Relaxed structures: GaAl3As4

In GaAl3As4, every As atom was replaced by N or Sb. Each began in the structure of GaAl3As4, and the atoms and the lattice relaxed within its symmetry.

GaAl3As4 (P-4m2), relaxed in PBEsol (VASP):
{"group": "P-4m2", "cell": {"a": 4.017, "c": 11.344}, "sites": [["Al", "1d", 0, 0, 0.5], ["Al", "2f", 0.5, 0.5, 0.2496], ["As", "2g", 0, 0.5, 0.1248], ["As", "2g", 0, 0.5, 0.6252], ["Ga", "1a", 0, 0, 0]]}

GaAl3As4 (P-4m2), relaxed in LDA (GPAW):
{"group": "P-4m2", "cell": {"a": 3.987, "c": 11.257}, "sites": [["Al", "1d", 0, 0, 0.5], ["Al", "2f", 0.5, 0.5, 0.2498], ["As", "2g", 0, 0.5, 0.1254], ["As", "2g", 0, 0.5, 0.6251], ["Ga", "1a", 0, 0, 0]]}
